Mg2CdBeTe4 (P3m1)

Mg2CdBeTe4 was built from Mg2CdZnTe4 (P3m1; itself made from CdTe by substitution) by replacing Zn by Be.

How was it computed?
The geometry is from PBE (Quantum ESPRESSO, 60 Ry cutoff) under symmetry constraints. Single-point runs followed with the hybrid HSE06@PBE (GPAW). Values from the machine-learned potential PET-MAD-S 1.6 follow a separate relaxation.

Computing times, on virtual CPUs of a shared server
Method | k-points | One run
PBE (Quantum ESPRESSO) | 7×7×2 | not given
r2SCAN+D3(BJ) (GPAW) | 7×7×2 | 4.7 min on 2 CPUs
HSE06@PBE (GPAW) | 4×4×1 | 73 s on 2 CPUs
PET-MAD-S 1.6 | n/a | under 1 s on 1 CPU
One run is the wall time to compute the 8-atom cell from scratch, at fixed geometry with those k-points, plus any analysis of its bands, orbitals and charges, which differs between methods.

Spin-orbit coupling is left out of the properties listed below, though the crystal holds Te.

Where are the atoms?
The crystal is trigonal (P3m1). Its primitive cell in JSON:
{"lattice_angstrom": [[2.2233, -3.8509, 0.0], [-4.4466, 0.0, 0.0], [0.0, 0.0, -14.8713]], "species": ["Mg", "Mg", "Be", "Cd", "Te", "Te", "Te", "Te"], "fractional": [[0.6667, 0.3333, 0.0008], [0.0, 0.0, 0.2601], [0.6667, 0.3333, 0.4958], [0.0, 0.0, 0.7346], [0.6667, 0.3333, 0.8125], [0.0, 0.0, 0.5433], [0.6667, 0.3333, 0.331], [0.0, 0.0, 0.072]]}

What does the calculation predict?
Band gap (eV): PBE gives 1.58, HSE06@PBE gives 2.34
Formation energy (eV/atom): PBE gives −0.579, PET-MAD-S 1.6 gives −0.744
Volume per atom (Å³): PBE gives 31.83, PET-MAD-S 1.6 gives 31.22
Bulk modulus (GPa): PET-MAD-S 1.6 gives 39
Harmonic-mean electron mass (m_e): PBE gives 0.166

In PBE the gap is direct; the valence edge is mainly Te p.

What is known of its stability?
At 0 K, PET-MAD-S 1.6 finds no imaginary vibration in a supercell of 32 atoms.